Relaxed structures: WMoGe4

In WMoGe4, every W atom was replaced by Ti, V or Zr. Each began in the structure of WMoGe4, and the atoms and the lattice relaxed within its symmetry.

WMoGe4 (Cmmm), relaxed in LDA (VASP):
{"group": "Cmmm", "cell": {"a": 4.654, "b": 8.167, "c": 4.653}, "sites": [["Ge", "4i", 0, 0.3379, 0], ["Ge", "4j", 0, 0.1625, 0.5], ["Mo", "2c", 0, 0.5, 0.5], ["W", "2a", 0, 0, 0]]}

WMoGe4 (Cmmm), relaxed in LAK (VASP):
{"group": "Cmmm", "cell": {"a": 4.739, "b": 8.236, "c": 4.738}, "sites": [["Ge", "4i", 0, 0.3383, 0], ["Ge", "4j", 0, 0.1617, 0.5], ["Mo", "2c", 0, 0.5, 0.5], ["W", "2a", 0, 0, 0]]}

WMoGe4 (Cmmm), relaxed in OFR2 (VASP):
{"group": "Cmmm", "cell": {"a": 4.682, "b": 8.181, "c": 4.682}, "sites": [["Ge", "4i", 0, 0.338, 0], ["Ge", "4j", 0, 0.1624, 0.5], ["Mo", "2c", 0, 0.5, 0.5], ["W", "2a", 0, 0, 0]]}

TiMoGe4 (Cmmm), relaxed in r2SCAN (our DFT code):
{"group": "Cmmm", "cell": {"a": 4.726, "b": 8.324, "c": 4.704}, "sites": [["Ge", "4i", 0, 0.3353, 0], ["Ge", "4j", 0, 0.1612, 0.5], ["Mo", "2c", 0, 0.5, 0.5], ["Ti", "2a", 0, 0, 0]]}

TiMoGe4 (Cmmm), relaxed in PBEsol (our DFT code):
{"group": "Cmmm", "cell": {"a": 4.691, "b": 8.306, "c": 4.671}, "sites": [["Ge", "4i", 0, 0.3353, 0], ["Ge", "4j", 0, 0.1614, 0.5], ["Mo", "2c", 0, 0.5, 0.5], ["Ti", "2a", 0, 0, 0]]}

TiMoGe4 (Cmmm), relaxed in LDA (VASP):
{"group": "Cmmm", "cell": {"a": 4.672, "b": 8.277, "c": 4.652}, "sites": [["Ge", "4i", 0, 0.3356, 0], ["Ge", "4j", 0, 0.161, 0.5], ["Mo", "2c", 0, 0.5, 0.5], ["Ti", "2a", 0, 0, 0]]}

TiMoGe4 (Cmmm), relaxed in LAK (VASP):
{"group": "Cmmm", "cell": {"a": 4.775, "b": 8.388, "c": 4.752}, "sites": [["Ge", "4i", 0, 0.3351, 0], ["Ge", "4j", 0, 0.1613, 0.5], ["Mo", "2c", 0, 0.5, 0.5], ["Ti", "2a", 0, 0, 0]]}

TiMoGe4 (Cmmm), relaxed in OFR2 (VASP):
{"group": "Cmmm", "cell": {"a": 4.71, "b": 8.307, "c": 4.687}, "sites": [["Ge", "4i", 0, 0.3351, 0], ["Ge", "4j", 0, 0.1613, 0.5], ["Mo", "2c", 0, 0.5, 0.5], ["Ti", "2a", 0, 0, 0]]}

VMoGe4 (Cmmm), relaxed in LDA (VASP):
{"group": "Cmmm", "cell": {"a": 4.613, "b": 8.151, "c": 4.607}, "sites": [["Ge", "4i", 0, 0.3372, 0], ["Ge", "4j", 0, 0.1602, 0.5], ["Mo", "2c", 0, 0.5, 0.5], ["V", "2a", 0, 0, 0]]}

VMoGe4 (Cmmm), relaxed in LAK (VASP):
{"group": "Cmmm", "cell": {"a": 4.707, "b": 8.252, "c": 4.704}, "sites": [["Ge", "4i", 0, 0.3371, 0], ["Ge", "4j", 0, 0.1603, 0.5], ["Mo", "2c", 0, 0.5, 0.5], ["V", "2a", 0, 0, 0]]}

VMoGe4 (Cmmm), relaxed in OFR2 (VASP):
{"group": "Cmmm", "cell": {"a": 4.645, "b": 8.171, "c": 4.64}, "sites": [["Ge", "4i", 0, 0.337, 0], ["Ge", "4j", 0, 0.1603, 0.5], ["Mo", "2c", 0, 0.5, 0.5], ["V", "2a", 0, 0, 0]]}

ZrMoGe4 (Cmmm), relaxed in r2SCAN (our DFT code):
{"group": "Cmmm", "cell": {"a": 4.834, "b": 8.542, "c": 4.807}, "sites": [["Ge", "4i", 0, 0.3351, 0], ["Ge", "4j", 0, 0.1648, 0.5], ["Mo", "2c", 0, 0.5, 0.5], ["Zr", "2a", 0, 0, 0]]}

ZrMoGe4 (Cmmm), relaxed in PBEsol (our DFT code):
{"group": "Cmmm", "cell": {"a": 4.794, "b": 8.511, "c": 4.768}, "sites": [["Ge", "4i", 0, 0.3351, 0], ["Ge", "4j", 0, 0.165, 0.5], ["Mo", "2c", 0, 0.5, 0.5], ["Zr", "2a", 0, 0, 0]]}

ZrMoGe4 (Cmmm), relaxed in LDA (VASP):
{"group": "Cmmm", "cell": {"a": 4.777, "b": 8.478, "c": 4.751}, "sites": [["Ge", "4i", 0, 0.3354, 0], ["Ge", "4j", 0, 0.1646, 0.5], ["Mo", "2c", 0, 0.5, 0.5], ["Zr", "2a", 0, 0, 0]]}

ZrMoGe4 (Cmmm), relaxed in LAK (VASP):
{"group": "Cmmm", "cell": {"a": 4.889, "b": 8.621, "c": 4.859}, "sites": [["Ge", "4i", 0, 0.3348, 0], ["Ge", "4j", 0, 0.165, 0.5], ["Mo", "2c", 0, 0.5, 0.5], ["Zr", "2a", 0, 0, 0]]}

ZrMoGe4 (Cmmm), relaxed in OFR2 (VASP):
{"group": "Cmmm", "cell": {"a": 4.809, "b": 8.51, "c": 4.781}, "sites": [["Ge", "4i", 0, 0.335, 0], ["Ge", "4j", 0, 0.1649, 0.5], ["Mo", "2c", 0, 0.5, 0.5], ["Zr", "2a", 0, 0, 0]]}

ZrMoGe4 (Cmmm), held on the lattice of WMoGe4, relaxed in r2SCAN (our DFT code):
{"group": "Cmmm", "cell": {"a": 4.697, "b": 8.187, "c": 4.696}, "sites": [["Ge", "4i", 0, 0.3341, 0], ["Ge", "4j", 0, 0.1666, 0.5], ["Mo", "2c", 0, 0.5, 0.5], ["Zr", "2a", 0, 0, 0]]}

ZrMoGe4 (Cmmm), held on the lattice of WMoGe4, relaxed in PBEsol (our DFT code):
{"group": "Cmmm", "cell": {"a": 4.668, "b": 8.189, "c": 4.668}, "sites": [["Ge", "4i", 0, 0.334, 0], ["Ge", "4j", 0, 0.1666, 0.5], ["Mo", "2c", 0, 0.5, 0.5], ["Zr", "2a", 0, 0, 0]]}

ZrMoGe4 (Cmmm), held on the lattice of WMoGe4, relaxed in LDA (VASP):
{"group": "Cmmm", "cell": {"a": 4.654, "b": 8.167, "c": 4.653}, "sites": [["Ge", "4i", 0, 0.3343, 0], ["Ge", "4j", 0, 0.1662, 0.5], ["Mo", "2c", 0, 0.5, 0.5], ["Zr", "2a", 0, 0, 0]]}

ZrMoGe4 (Cmmm), held on the lattice of WMoGe4, relaxed in LAK (VASP):
{"group": "Cmmm", "cell": {"a": 4.739, "b": 8.236, "c": 4.738}, "sites": [["Ge", "4i", 0, 0.3338, 0], ["Ge", "4j", 0, 0.1669, 0.5], ["Mo", "2c", 0, 0.5, 0.5], ["Zr", "2a", 0, 0, 0]]}

ZrMoGe4 (Cmmm), held on the lattice of WMoGe4, relaxed in OFR2 (VASP):
{"group": "Cmmm", "cell": {"a": 4.682, "b": 8.181, "c": 4.682}, "sites": [["Ge", "4i", 0, 0.334, 0], ["Ge", "4j", 0, 0.1664, 0.5], ["Mo", "2c", 0, 0.5, 0.5], ["Zr", "2a", 0, 0, 0]]}
